Relaxed structures: MgCd4SeTe4

In MgCd4SeTe4, every Mg atom was replaced by Be or Zn. Each began in the structure of MgCd4SeTe4, and the atoms and the lattice relaxed within its symmetry.

MgCd4SeTe4 (Imm2), relaxed in HSE06 (our DFT code):
{"group": "Imm2", "cell": {"a": 4.57, "b": 4.575, "c": 32.06}, "sites": [["Cd", "2b", 0, 0.5, 0.0924], ["Cd", "2b", 0, 0.5, 0.3006], ["Cd", "2b", 0, 0.5, 0.6963], ["Cd", "2b", 0, 0.5, 0.9048], ["Mg", "2b", 0, 0.5, 0.5067], ["Se", "2a", 0, 0, 0.0472], ["Te", "2a", 0, 0, 0.2483], ["Te", "2a", 0, 0, 0.4569], ["Te", "2a", 0, 0, 0.6442], ["Te", "2a", 0, 0, 0.8526]]}

MgCd4SeTe4 (Imm2), relaxed in AM05 (SIESTA):
{"group": "Imm2", "cell": {"a": 4.543, "b": 4.547, "c": 31.735}, "sites": [["Cd", "2b", 0, 0.5, 0.0957], ["Cd", "2b", 0, 0.5, 0.3035], ["Cd", "2b", 0, 0.5, 0.6996], ["Cd", "2b", 0, 0.5, 0.9071], ["Mg", "2b", 0, 0.5, 0.4933], ["Se", "2a", 0, 0, 0.4518], ["Te", "2a", 0, 0, 0.0441], ["Te", "2a", 0, 0, 0.2517], ["Te", "2a", 0, 0, 0.6478], ["Te", "2a", 0, 0, 0.8554]]}

BeCd4SeTe4 (Imm2), relaxed in PBEsol (our DFT code) (doubtful: two programs disagree under PBEsol):
{"group": "Imm2", "cell": {"a": 4.359, "b": 4.39, "c": 31.564}, "sites": [["Be", "2a", 0, 0, 0.5053], ["Cd", "2a", 0, 0, 0.0851], ["Cd", "2a", 0, 0, 0.3029], ["Cd", "2a", 0, 0, 0.6939], ["Cd", "2a", 0, 0, 0.9119], ["Se", "2b", 0, 0.5, 0.0375], ["Te", "2b", 0, 0.5, 0.2488], ["Te", "2b", 0, 0.5, 0.467], ["Te", "2b", 0, 0.5, 0.6399], ["Te", "2b", 0, 0.5, 0.8578]]}

BeCd4SeTe4 (Imm2), relaxed in r2SCAN (our DFT code) (doubtful: two programs disagree under PBEsol):
{"group": "Imm2", "cell": {"a": 4.399, "b": 4.428, "c": 31.965}, "sites": [["Be", "2b", 0, 0.5, 0.5052], ["Cd", "2b", 0, 0.5, 0.0852], ["Cd", "2b", 0, 0.5, 0.3029], ["Cd", "2b", 0, 0.5, 0.6939], ["Cd", "2b", 0, 0.5, 0.9117], ["Se", "2a", 0, 0, 0.0379], ["Te", "2a", 0, 0, 0.2488], ["Te", "2a", 0, 0, 0.4668], ["Te", "2a", 0, 0, 0.6399], ["Te", "2a", 0, 0, 0.8577]]}

ZnCd4SeTe4 (Imm2), relaxed in PBEsol (our DFT code):
{"group": "Imm2", "cell": {"a": 4.46, "b": 4.478, "c": 31.611}, "sites": [["Cd", "2a", 0, 0, 0.0895], ["Cd", "2a", 0, 0, 0.3015], ["Cd", "2a", 0, 0, 0.6953], ["Cd", "2a", 0, 0, 0.9076], ["Se", "2b", 0, 0.5, 0.0437], ["Te", "2b", 0, 0.5, 0.2487], ["Te", "2b", 0, 0.5, 0.4609], ["Te", "2b", 0, 0.5, 0.6426], ["Te", "2b", 0, 0.5, 0.8548], ["Zn", "2a", 0, 0, 0.5055]]}

ZnCd4SeTe4 (Imm2), relaxed in r2SCAN (our DFT code):
{"group": "Imm2", "cell": {"a": 4.499, "b": 4.519, "c": 31.953}, "sites": [["Cd", "2b", 0, 0.5, 0.0892], ["Cd", "2b", 0, 0.5, 0.3015], ["Cd", "2b", 0, 0.5, 0.6952], ["Cd", "2b", 0, 0.5, 0.9078], ["Se", "2a", 0, 0, 0.0436], ["Te", "2a", 0, 0, 0.2486], ["Te", "2a", 0, 0, 0.4612], ["Te", "2a", 0, 0, 0.6424], ["Te", "2a", 0, 0, 0.8549], ["Zn", "2b", 0, 0.5, 0.5055]]}

ZnCd4SeTe4 (Imm2), relaxed in AM05 (SIESTA):
{"group": "Imm2", "cell": {"a": 4.462, "b": 4.486, "c": 31.634}, "sites": [["Cd", "2b", 0, 0.5, 0.0891], ["Cd", "2b", 0, 0.5, 0.3015], ["Cd", "2b", 0, 0.5, 0.6952], ["Cd", "2b", 0, 0.5, 0.9077], ["Se", "2a", 0, 0, 0.0434], ["Te", "2a", 0, 0, 0.2486], ["Te", "2a", 0, 0, 0.4613], ["Te", "2a", 0, 0, 0.6424], ["Te", "2a", 0, 0, 0.8549], ["Zn", "2b", 0, 0.5, 0.5058]]}
